Relaxed structures: TiMnO4

In TiMnO4, every Mn atom was replaced by V or Cr. Each began in the structure of TiMnO4, and the atoms and the lattice relaxed within its symmetry.

TiVO4 (Pmn21), held on the lattice of TiMnO4, spin-polarized, relaxed in PBEsol:
{"group": "Pmn2_1", "cell": {"a": 2.901, "b": 9.182, "c": 4.748}, "sites": [["O", "2a", 0, 0.0136, 0.1019], ["O", "2a", 0, 0.2358, 0.7824], ["O", "2a", 0, 0.5145, 0.3947], ["O", "2a", 0, 0.7269, 0.7196], ["Ti", "2a", 0, 0.8815, 0.3974], ["V", "2a", 0, 0.3871, 0.1041]]}
